Relaxed structures: Ga4TeSe3

In Ga4TeSe3, one Te atom in 4 was replaced by Sb or Bi. All runs used one cell of 32 atoms, in which the atoms and the lattice relaxed.

Ga4TeSe3 (P3m1), relaxed in PBE+D3(BJ) (GPAW):
{"group": "P3m1", "cell": {"a": 3.864, "c": 15.998}, "sites": [["Ga", "1a", 0, 0, 0.4164], ["Ga", "1a", 0, 0, 0.5691], ["Ga", "1b", "1/3", "2/3", 0.0804], ["Ga", "1b", "1/3", "2/3", 0.927], ["Se", "1a", 0, 0, 0.1517], ["Se", "1a", 0, 0, 0.8553], ["Se", "1c", "2/3", "1/3", 0.3447], ["Te", "1c", "2/3", "1/3", 0.6553]]}

Sb substituting for Te in Ga4TeSe3 (P3m1), 1 in 4, spin-polarized, relaxed in PBE+D3(BJ) (GPAW):
{"group": "P3m1", "cell": {"a": 7.688, "c": 15.974}, "sites": [["Ga", "1b", "1/3", "2/3", 0.0719], ["Ga", "1b", "1/3", "2/3", 0.9186], ["Ga", "1c", "2/3", "1/3", 0.4314], ["Ga", "1c", "2/3", "1/3", 0.5845], ["Ga", "3d", 0.1562, 0.3124, 0.4315], ["Ga", "3d", 0.1656, 0.3312, 0.5845], ["Ga", "3d", 0.3334, 0.1667, 0.9194], ["Ga", "3d", 0.3338, 0.1669, 0.0731], ["Sb", "1a", 0, 0, 0.3298], ["Se", "1a", 0, 0, 0.6592], ["Se", "1c", "2/3", "1/3", 0.1458], ["Se", "1c", "2/3", "1/3", 0.8475], ["Se", "3d", 0.0001, 0.5001, 0.6564], ["Se", "3d", 0.1664, 0.3329, 0.8474], ["Se", "3d", 0.1672, 0.3344, 0.1448], ["Te", "3d", 0.0039, 0.5019, 0.3467]]}

Bi substituting for Te in Ga4TeSe3 (P3m1), 1 in 4, spin-polarized, relaxed in PBE+D3(BJ) (GPAW):
{"group": "P3m1", "cell": {"a": 7.672, "c": 16.197}, "sites": [["Bi", "1a", 0, 0, 0.3238], ["Ga", "1b", "1/3", "2/3", 0.0696], ["Ga", "1b", "1/3", "2/3", 0.9186], ["Ga", "1c", "2/3", "1/3", 0.4332], ["Ga", "1c", "2/3", "1/3", 0.5842], ["Ga", "3d", 0.156, 0.3119, 0.4345], ["Ga", "3d", 0.1653, 0.3306, 0.5854], ["Ga", "3d", 0.3338, 0.1669, 0.9196], ["Ga", "3d", 0.3346, 0.1673, 0.0711], ["Se", "1a", 0, 0, 0.6596], ["Se", "1c", "2/3", "1/3", 0.144], ["Se", "1c", "2/3", "1/3", 0.848], ["Se", "3d", 0.1664, 0.3327, 0.8482], ["Se", "3d", 0.1673, 0.3347, 0.1422], ["Se", "3d", 0.5002, 0.0004, 0.656], ["Te", "3d", 0.0043, 0.5022, 0.3493]]}
